Relaxed structures: Ca16SCl31

A second S atom was put on Cl sites at different distances from the first, in S-doped CaCl2. All runs used one cell of 48 atoms, in which the atoms and the lattice relaxed.

Ca16SCl31 (R3m), spin-polarized, relaxed in PBE+D3(BJ):
{"group": "R3m", "cell": {"a": 16.75, "c": 15.412}, "sites": [["Ca", "3a", 0, 0, 0.7843], ["Ca", "9b", 0.0004, 0.5002, 0.785], ["Ca", "9b", 0.0827, 0.1654, 0.4069], ["Ca", "9b", 0.1669, 0.0835, 0.0714], ["Ca", "18c", 0.0015, 0.2514, 0.7378], ["Cl", "3a", 0, 0, 0.4912], ["Cl", "9b", 0.0011, 0.5005, 0.9822], ["Cl", "9b", 0.0746, 0.1493, 0.1707], ["Cl", "9b", 0.0755, 0.1511, 0.6725], ["Cl", "9b", 0.167, 0.3341, 0.8225], ["Cl", "9b", 0.1824, 0.0912, 0.34], ["Cl", "9b", 0.1857, 0.0928, 0.8371], ["Cl", "18c", 0.0166, 0.2587, 0.5049], ["Cl", "18c", 0.0169, 0.2582, 0.0056], ["S", "3a", 0, 0, 0.9701]]}

Ca16SCl31 (R3m), spin-polarized, relaxed in r2SCAN+D3(BJ)-ATM:
{"group": "R3m", "cell": {"a": 16.756, "c": 15.498}, "sites": [["Ca", "3a", 0, 0, 0.7843], ["Ca", "9b", 0.0002, 0.5001, 0.7853], ["Ca", "9b", 0.0829, 0.1658, 0.4059], ["Ca", "9b", 0.1674, 0.0837, 0.0743], ["Ca", "18c", 0.0014, 0.251, 0.737], ["Cl", "3a", 0, 0, 0.4893], ["Cl", "9b", 0.0007, 0.5003, 0.9816], ["Cl", "9b", 0.0008, 0.5004, 0.4892], ["Cl", "9b", 0.0748, 0.1496, 0.1721], ["Cl", "9b", 0.0753, 0.1507, 0.6721], ["Cl", "9b", 0.1832, 0.0916, 0.3404], ["Cl", "9b", 0.1856, 0.0928, 0.8354], ["Cl", "18c", 0.0165, 0.2571, 0.0069], ["Cl", "18c", 0.0169, 0.2591, 0.5039], ["S", "3a", 0, 0, 0.9712]]}

Ca8SCl15 (Cm), close pair, relaxed in PBE+D3(BJ):
{"group": "Cm", "cell": {"a": 13.807, "b": 16.93, "c": 11.069, "beta": 105.01}, "sites": [["Ca", "2a", 0.008, 0.5, 0.2504], ["Ca", "2a", 0.2517, 0, 0.7601], ["Ca", "2a", 0.2681, 0.5, 0.7688], ["Ca", "2a", 0.4885, 0.5, 0.2356], ["Ca", "4b", 0.0367, 0.2532, 0.2825], ["Ca", "4b", 0.0816, 0.1314, 0.9662], ["Ca", "4b", 0.1752, 0.3674, 0.0348], ["Ca", "4b", 0.2201, 0.2447, 0.7275], ["Ca", "4b", 0.357, 0.3708, 0.4839], ["Ca", "4b", 0.3696, 0.1192, 0.4956], ["Cl", "2a", 0.0014, 0.5, 0.503], ["Cl", "2a", 0.0501, 0.5, 0.0173], ["Cl", "2a", 0.2079, 0, 0.9921], ["Cl", "2a", 0.2379, 0, 0.501], ["Cl", "2a", 0.2488, 0.5, 0.5247], ["Cl", "2a", 0.4767, 0.5, 0.4728], ["Cl", "4b", 0.0114, 0.2719, 0.0275], ["Cl", "4b", 0.1063, 0.1133, 0.7273], ["Cl", "4b", 0.1251, 0.1158, 0.2253], ["Cl", "4b", 0.1311, 0.3824, 0.7774], ["Cl", "4b", 0.1546, 0.3854, 0.2789], ["Cl", "4b", 0.2314, 0.2394, 0.4787], ["Cl", "4b", 0.2467, 0.2267, 0.9793], ["Cl", "4b", 0.3667, 0.1287, 0.7436], ["Cl", "4b", 0.3704, 0.3546, 0.7401], ["Cl", "4b", 0.381, 0.3525, 0.2432], ["Cl", "4b", 0.3913, 0.1281, 0.2543], ["Cl", "4b", 0.4973, 0.2464, 0.5196], ["S", "2a", 0.3076, 0.5, 0.0261], ["S", "2a", 0.4459, 0.5, 0.9764]]}

Ca8SCl15 (Cm), middle pair, relaxed in PBE+D3(BJ):
{"group": "Cm", "cell": {"a": 13.898, "b": 17.384, "c": 10.725, "beta": 110.7}, "sites": [["Ca", "2a", 0.0326, 0.5, 0.2927], ["Ca", "2a", 0.0394, 0, 0.2868], ["Ca", "2a", 0.2741, 0, 0.7855], ["Ca", "2a", 0.2924, 0.5, 0.7893], ["Ca", "4b", 0.0317, 0.2533, 0.2911], ["Ca", "4b", 0.0894, 0.141, 0.9597], ["Ca", "4b", 0.0917, 0.3801, 0.9561], ["Ca", "4b", 0.2818, 0.2523, 0.7871], ["Ca", "4b", 0.3411, 0.1259, 0.4587], ["Ca", "4b", 0.3442, 0.3759, 0.4574], ["Cl", "2a", 0.2239, 0, 0.5053], ["Cl", "2a", 0.2275, 0.5, 0.5087], ["Cl", "2a", 0.2304, 0.5, 0.0096], ["Cl", "2a", 0.4658, 0, 0.005], ["Cl", "2a", 0.4701, 0, 0.5075], ["Cl", "2a", 0.4744, 0.5, 0.5091], ["Cl", "4b", 0.1503, 0.3784, 0.2408], ["Cl", "4b", 0.1523, 0.1366, 0.2489], ["Cl", "4b", 0.1544, 0.3792, 0.739], ["Cl", "4b", 0.1555, 0.1275, 0.7466], ["Cl", "4b", 0.2243, 0.2591, 0.0089], ["Cl", "4b", 0.2249, 0.2545, 0.5094], ["Cl", "4b", 0.3983, 0.123, 0.7393], ["Cl", "4b", 0.3998, 0.1226, 0.2375], ["Cl", "4b", 0.4021, 0.3723, 0.7421], ["Cl", "4b", 0.4072, 0.3755, 0.2413], ["Cl", "4b", 0.4715, 0.2413, 0.0068], ["Cl", "4b", 0.4716, 0.2492, 0.5086], ["S", "2a", 0.014, 0, 0.0146], ["S", "2a", 0.1714, 0, 0.0274]]}

Ca8SCl15 (Cm), middle pair, relaxed in r2SCAN+D3(BJ)-ATM:
{"group": "Cm", "cell": {"a": 13.924, "b": 17.398, "c": 10.774, "beta": 110.83}, "sites": [["Ca", "2a", 0.2113, 0, 0.7132], ["Ca", "2a", 0.2169, 0.5, 0.7072], ["Ca", "2a", 0.456, 0, 0.2097], ["Ca", "2a", 0.473, 0.5, 0.2177], ["Ca", "4b", 0.1581, 0.3802, 0.0436], ["Ca", "4b", 0.1617, 0.1412, 0.0404], ["Ca", "4b", 0.2182, 0.2535, 0.7089], ["Ca", "4b", 0.4061, 0.1242, 0.5422], ["Ca", "4b", 0.4092, 0.374, 0.5421], ["Ca", "4b", 0.468, 0.2479, 0.2128], ["Cl", "2a", 0.02, 0.5, 0.9908], ["Cl", "2a", 0.0222, 0.5, 0.4905], ["Cl", "2a", 0.0261, 0, 0.4959], ["Cl", "2a", 0.276, 0, 0.4918], ["Cl", "2a", 0.2804, 0.5, 0.4939], ["Cl", "2a", 0.2837, 0.5, 0.9951], ["Cl", "4b", 0.0252, 0.2543, 0.4901], ["Cl", "4b", 0.0267, 0.259, 0.9924], ["Cl", "4b", 0.0924, 0.1267, 0.2505], ["Cl", "4b", 0.0941, 0.3794, 0.2594], ["Cl", "4b", 0.0982, 0.1371, 0.7517], ["Cl", "4b", 0.0997, 0.3784, 0.7592], ["Cl", "4b", 0.2788, 0.2509, 0.4923], ["Cl", "4b", 0.2789, 0.2592, 0.993], ["Cl", "4b", 0.3426, 0.1249, 0.757], ["Cl", "4b", 0.3474, 0.1284, 0.2589], ["Cl", "4b", 0.3498, 0.3775, 0.7617], ["Cl", "4b", 0.3507, 0.3768, 0.2619], ["S", "2a", 0.0836, 0, 0.9734], ["S", "2a", 0.2396, 0, 0.9848]]}

Ca8SCl15 (Cm), far pair, spin-polarized, relaxed in PBE+D3(BJ):
{"group": "Cm", "cell": {"a": 13.753, "b": 16.966, "c": 11.06, "beta": 105.91}, "sites": [["Ca", "2a", 0.2789, 0, 0.5346], ["Ca", "2a", 0.2861, 0.5, 0.527], ["Ca", "2a", 0.4854, 0, 0.9845], ["Ca", "2a", 0.4925, 0.5, 0.9944], ["Ca", "4b", 0.0395, 0.2508, 0.0341], ["Ca", "4b", 0.0919, 0.1292, 0.7246], ["Ca", "4b", 0.1259, 0.3731, 0.75], ["Ca", "4b", 0.2213, 0.2481, 0.4756], ["Ca", "4b", 0.3635, 0.3698, 0.236], ["Ca", "4b", 0.3794, 0.1212, 0.2515], ["Cl", "2a", 0.0101, 0.5, 0.2398], ["Cl", "2a", 0.2275, 0, 0.7629], ["Cl", "2a", 0.254, 0, 0.2687], ["Cl", "2a", 0.2649, 0.5, 0.7787], ["Cl", "2a", 0.4833, 0.5, 0.2404], ["Cl", "2a", 0.4886, 0, 0.734], ["Cl", "4b", 0.009, 0.2518, 0.2777], ["Cl", "4b", 0.1247, 0.1093, 0.4912], ["Cl", "4b", 0.1315, 0.3902, 0.5073], ["Cl", "4b", 0.1324, 0.1142, 0.9854], ["Cl", "4b", 0.1391, 0.3898, 0.0022], ["Cl", "4b", 0.2348, 0.2435, 0.7289], ["Cl", "4b", 0.2374, 0.2425, 0.2254], ["Cl", "4b", 0.3768, 0.1376, 0.4977], ["Cl", "4b", 0.3797, 0.3544, 0.4936], ["Cl", "4b", 0.387, 0.136, 0.0075], ["Cl", "4b", 0.387, 0.3589, 0.0007], ["Cl", "4b", 0.4943, 0.2404, 0.7759], ["S", "2a", 0.255, 0.5, 0.2708], ["S", "2a", 0.4633, 0.5, 0.7341]]}

CaCl2 (R3m), relaxed in PBE+D3(BJ):
{"group": "R3m", "cell": {"a": 16.525, "c": 16.312}, "sites": [["Ca", "3a", 0, 0, 0.7696], ["Ca", "9b", 0.0833, 0.1666, 0.4105], ["Ca", "9b", 0.1667, 0.3333, 0.1027], ["Ca", "9b", 0.1668, 0.0834, 0.0769], ["Ca", "18c", 0.0001, 0.2501, 0.7435], ["Cl", "3a", 0, 0, 0.4931], ["Cl", "3a", 0, 0, 0.9912], ["Cl", "9b", 0, 0.5, 0.4929], ["Cl", "9b", 0.0001, 0.5001, 0.9913], ["Cl", "9b", 0.0783, 0.1567, 0.1682], ["Cl", "9b", 0.0784, 0.1568, 0.6702], ["Cl", "9b", 0.1764, 0.0882, 0.337], ["Cl", "9b", 0.1767, 0.0884, 0.8349], ["Cl", "18c", 0.0099, 0.2549, 0.0035], ["Cl", "18c", 0.0099, 0.255, 0.5017]]}
